Monoclinic Pd3Ag2AuO6 from first principles

This crystal was derived from PdAgO2 (Pmmm) by replacing 33.3% of the Ag by Au in an ordered pattern.

Method
Our DFT code relaxed the cell in r2SCAN, with our DFT code's soft PAW datasets, plane waves to 500 eV, Gaussian smearing of 0.1 eV. A copy was also relaxed with the hybrid HSE06 (our DFT code) and PBEsol (our DFT code).

Computing times, on virtual CPUs of a shared AMD EPYC server
Method | k-points | One run
r2SCAN (our DFT code) | 7×6×5 | 1.7 min on 1 CPU
r2SCAN (VASP) | 7×6×5 | not given
PBEsol (our DFT code) | 7×6×5 | 60 s on 1 CPU
TM (VASP) | 7×6×5 | not given
r2SCAN (our DFT code, second run) | 7×6×5 | 58 s on 1 CPU
HSE06 (our DFT code) | 7×6×5 | 73 s on 8 CPUs
PBEsol+DMFT (w2dynamics) | 8×6×6 | not given
One run is the wall time to compute the 12-atom cell from scratch, at fixed geometry with those k-points, plus any analysis of its bands, orbitals and charges, which differs between methods. DMFT's k-points and times are for primitive cells, which can have fewer atoms, and one run covers its bands and all the iterations of its loop.

HSE06 tends to make a metal's bands too wide and its moments too large, so a GGA is often nearer to measurement. The density of states is a broadened average over interpolated bands, and can be 20% or more from the value at the Fermi level itself.

Structure
The crystal is monoclinic (P2/m). Its primitive cell in fractional coordinates:
a, b, c = 4.485, 5.39, 6.953 Å; α, β, γ = 90°, 101.89°, 90°
O 0.6947 0.7506 0.8471
O 0 0.7444 0.5
O 0.3053 0.7506 0.1529
O 0.6947 0.2494 0.8471
O 0 0.2556 0.5
O 0.3053 0.2494 0.1529
Pd 0.5 0.5 0
Pd 0.8591 0.5 0.6766
Pd 0.1409 0.5 0.3234
Au 0 0 0
Ag 0.3425 0 0.6647
Ag 0.6575 0 0.3353

Properties
Property | Method and value
Formation energy (eV/atom) | r2SCAN gives −0.385, HSE06 gives −0.243, PBEsol gives −0.311
Volume per atom (Å³) | r2SCAN gives 13.71, HSE06 gives 13.70, PBEsol gives 13.46
Bulk modulus (GPa) | PBEsol gives 144
Density of states within 0.4 eV of E_F (states/eV per atom) | r2SCAN gives 0.33, HSE06 gives 0.24, PBEsol gives 0.35

It has no band gap in r2SCAN, and the states at the Fermi level are mainly O p, Pd d and Ag d. It has none in HSE06 either. LDA in the program VASP disagrees on the formation energy, giving −0.551 eV/atom. Local-orbital LDA in the program SIESTA disagrees on the formation energy, giving −0.529 eV/atom. Dynamical mean-field theory (PBEsol+DMFT in w2dynamics; U = 5.2 eV and J = 0.7 eV on Pd d; a static U of 8 eV on O p) describes the paramagnet at 600 K. Such results depend on U and J, and some true Mott insulators stay metals. The paramagnet is a Fermi liquid. It has a mass enhancement of 1.0 and no large unscreened d moment.

Stability
At 0 K, r2SCAN finds no imaginary vibration at the zone centre. Its r2SCAN energy of mixing from PdAgO2 and PdAuO2 in the Pmmm structure is −27 meV/atom.